Relaxed structures: Zn2SiO4

In Zn2SiO4, one Si atom in 4 was replaced by Ga, Sn or Sb. All runs used one cell of 28 atoms, in which the atoms and the lattice relaxed.

Ga substituting for Si in Zn2SiO4 (I-42d), 1 in 4, spin-polarized, relaxed in PBEsol (VASP):
{"group": "P-4", "cell": {"a": 7.049, "c": 6.55}, "sites": [["Ga", "1b", 0, 0, 0.5], ["O", "4h", 0.0157, 0.7844, 0.3427], ["O", "4h", 0.0175, 0.6934, 0.8861], ["O", "4h", 0.1954, 0.481, 0.6067], ["O", "4h", 0.3082, 0.4812, 0.141], ["Si", "1c", 0.5, 0.5, 0], ["Si", "2g", 0, 0.5, 0.7445], ["Zn", "4h", 0.1535, 0.252, 0.1175], ["Zn", "4h", 0.2494, 0.6484, 0.3722]]}

Sn substituting for Si in Zn2SiO4 (I-42d), 1 in 4, relaxed in PBEsol (VASP):
{"group": "P-4", "cell": {"a": 7.082, "c": 6.618}, "sites": [["O", "4h", 0.017, 0.7729, 0.3321], ["O", "4h", 0.0176, 0.6943, 0.8788], ["O", "4h", 0.1961, 0.48, 0.6067], ["O", "4h", 0.3086, 0.4812, 0.1383], ["Si", "1c", 0.5, 0.5, 0], ["Si", "2g", 0, 0.5, 0.7406], ["Sn", "1b", 0, 0, 0.5], ["Zn", "4h", 0.1567, 0.2533, 0.1054], ["Zn", "4h", 0.2541, 0.6403, 0.3714]]}
